Relaxed structures: ZrTiN2

Biaxial strain was applied to ZrTiN2 in the (0001) plane. Positive strain is tensile. Indices refer to the conventional cell of the ordered crystal (R-3m). On the cubic axes of the simpler crystal in which Ti and Zr aren't told apart, (0001) is of the type {111}. The atoms and the rest of the lattice relaxed, so that the only stress is the imposed one.

ZrTiN2 (R-3m), -1% biaxial strain in the (0001) plane, relaxed in PBEsol (VASP):
{"group": "R-3m", "cell": {"a": 3.077, "c": 15.287}, "sites": [["N", "6c", 0, 0, 0.2438], ["Ti", "3b", 0, 0, 0.5], ["Zr", "3a", 0, 0, 0]]}

ZrTiN2 (R-3m), +1% biaxial strain in the (0001) plane, relaxed in PBEsol (VASP):
{"group": "R-3m", "cell": {"a": 3.139, "c": 15.037}, "sites": [["N", "6c", 0, 0, 0.2446], ["Ti", "3b", 0, 0, 0.5], ["Zr", "3a", 0, 0, 0]]}

ZrTiN2 (R-3m), +2% biaxial strain in the (0001) plane, relaxed in PBEsol (VASP):
{"group": "R-3m", "cell": {"a": 3.171, "c": 14.92}, "sites": [["N", "6c", 0, 0, 0.245], ["Ti", "3b", 0, 0, 0.5], ["Zr", "3a", 0, 0, 0]]}

ZrTiN2 (R-3m), +2% biaxial strain in the (0001) plane, other dimensions held, relaxed in PBEsol (VASP):
{"group": "R-3m", "cell": {"a": 3.171, "c": 15.16}, "sites": [["N", "6c", 0, 0, 0.245], ["Ti", "3b", 0, 0, 0.5], ["Zr", "3a", 0, 0, 0]]}
